Crystal record: RbZnCrF6 (P312)

RbZnCrF6 was modelled from RbMgCrF6 (P312) by replacing Mg by Zn.

How was it computed?
PBEsol: plane-wave DFT (VASP), gave the structure
HSE06: hybrid DFT (Quantum ESPRESSO), at the PBEsol geometry
PET-OMat-S: machine-learned potential, relaxed for itself

Computing times, on virtual CPUs of a shared Intel Xeon server
Method | k-points | One run
PBEsol (VASP) | 6×6×4 | not given
r2SCAN (VASP) | 6×6×4 | not given
rMGGAC (VASP) | 6×6×4 | not given
SCAN0 (VASP) | 3×3×2 | not given
HSE06 (Quantum ESPRESSO) | 3×3×2 | 6.6 min on 16 CPUs
PET-OMat-S | n/a | under 1 s on 1 CPU
PBEsol+DMFT (w2dynamics) | 8×8×6 | not given
One run is the wall time to compute the 9-atom cell from scratch, at fixed geometry with those k-points, plus any analysis of its bands, orbitals and charges, which differs between methods. DMFT's k-points and times are for primitive cells, which can have fewer atoms, and one run covers its bands and all the iterations of its loop.

The spins were started parallel, and another order may lie lower.

Where are the atoms?
The crystal is trigonal, P312 (No. 149), with a = 5.292 Å, c = 6.022 Å. Its sites are F 6l (0.3849, 0.0186, 0.321); Zn 1d (1/3, 2/3, 1/2); Cr 1f (2/3, 1/3, 1/2); Rb 1a (0, 0, 0). Rb has 6 F at 2.78 Å; Zn has 6 F at 2.05 Å; Cr has 6 F at 1.92 Å.

What does the calculation predict?
Property | PBEsol | HSE06 | PET-OMat-S
Band gap (eV) | 2.30 | 5.46 | n/a
Formation energy (eV/atom) | −2.610 | n/a | n/a
Spin moment per atom (μB) | 0.33 | 0.33 | n/a
Volume per atom (Å³) | 16.23 | n/a | 17.26
Bulk modulus (GPa) | 39 | n/a | 34
Shear modulus (GPa) | 15 | n/a | 14

In PBEsol the valence edge is mainly Cr d; the conduction edge is mainly Cr d. SCAN0 typically makes a semiconductor's gap 0.7 eV too wide. The hybrid SCAN0 in the program VASP disagrees on the band gap, giving 7.77 eV. The Bethe-Salpeter method HSE06+BSE in the program VASP has no result, as its attraction between an electron and a hole came out nearly as large as the gap, or larger. Dynamical mean-field theory (PBEsol+DMFT in w2dynamics; U = 5.7 eV and J = 0.7 eV on Cr d; a static U of 12 eV on F p) describes the paramagnet at 600 K. Such results depend on U and J, and a gap is typically 0.6 eV off. The paramagnet is an insulator, whose states are 84% Cr d just below the gap and 92% just above. It has a gap of about 4.8 eV and unscreened d moments of up to 2.9 μB.

What is known of its stability?
At 0 K, PBEsol finds no imaginary vibration at the zone centre.